Relaxed structures: Li2ClF

Films of Li2ClF with (110) faces were cut to different thicknesses. Each has the bulk's composition, and bare surfaces. Indices refer to the conventional cell of the ordered crystal (P4/mmm). On the cubic axes of the simpler crystal in which Cl and F aren't told apart, (110) is of the type {100}. The in-plane lattice was held at the bulk's, and all atoms relaxed.

The (110) surface of Li2ClF (P4/mmm), 4.8 Å film, relaxed in PBE (VASP) (doubtful: the cells may differ in a second way, such as a distortion that only some of them made, so their differences needn't come from the stated change):
8
Lattice="4.6397 0 0 0 4.7709 0 0 0 15.3855" pbc="T T F"
Cl 2.32 2.385 6.175
Li 2.32 0 6.619
F 0 0 6.769
Li 0 2.385 6.8
Li 0 0 8.585
F 0 2.385 8.616
Li 2.32 2.385 8.767
Cl 2.32 0 9.21

The (110) surface of Li2ClF (P4/mmm), 7.2 Å film, relaxed in PBE (VASP) (doubtful: the cells may differ in a second way, such as a distortion that only some of them made, so their differences needn't come from the stated change):
12
Lattice="4.6397 0 0 0 4.7709 0 0 0 17.7709" pbc="T T F"
Cl 2.32 2.385 6.213
Li 2.32 0 6.529
F 0 0 6.912
Li 0 2.385 6.976
Li 0 0 8.885
Cl 2.32 0 8.885
F 0 2.385 8.885
Li 2.32 2.385 8.885
Li 0 2.385 10.795
F 0 0 10.859
Li 2.32 0 11.242
Cl 2.32 2.385 11.558

The (110) surface of Li2ClF (P4/mmm), 9.5 Å film, relaxed in PBE (VASP) (doubtful: the cells may differ in a second way, such as a distortion that only some of them made, so their differences needn't come from the stated change):
16
Lattice="4.6397 0 0 0 4.7709 0 0 0 20.1564" pbc="T T F"
Cl 2.32 2.385 5.908
Li 2.32 0 6.277
F 0 0 6.498
Li 0 2.385 6.574
Li 0 0 8.308
F 0 2.385 8.404
Li 2.32 2.385 8.639
Cl 2.32 0 8.837
Cl 2.32 2.385 11.32
Li 2.32 0 11.518
F 0 0 11.752
Li 0 2.385 11.848
Li 0 0 13.582
F 0 2.385 13.658
Li 2.32 2.385 13.879
Cl 2.32 0 14.249

The (110) surface of Li2ClF (P4/mmm), 11.9 Å film, relaxed in PBE (VASP) (doubtful: the cells may differ in a second way, such as a distortion that only some of them made, so their differences needn't come from the stated change):
20
Lattice="4.6397 0 0 0 4.7709 0 0 0 22.5418" pbc="T T F"
Cl 2.32 2.385 6.144
Li 2.32 0 6.479
F 0 0 6.826
Li 0 2.385 6.91
Li 0 0 8.718
F 0 2.385 8.783
Li 2.32 2.385 8.792
Cl 2.32 0 8.875
F 0 0 11.271
Li 2.32 0 11.271
Li 0 2.385 11.271
Cl 2.32 2.385 11.271
Cl 2.32 0 13.667
Li 2.32 2.385 13.75
Li 0 0 13.824
F 0 2.385 13.759
Li 0 2.385 15.632
F 0 0 15.716
Li 2.32 0 16.063
Cl 2.32 2.385 16.397
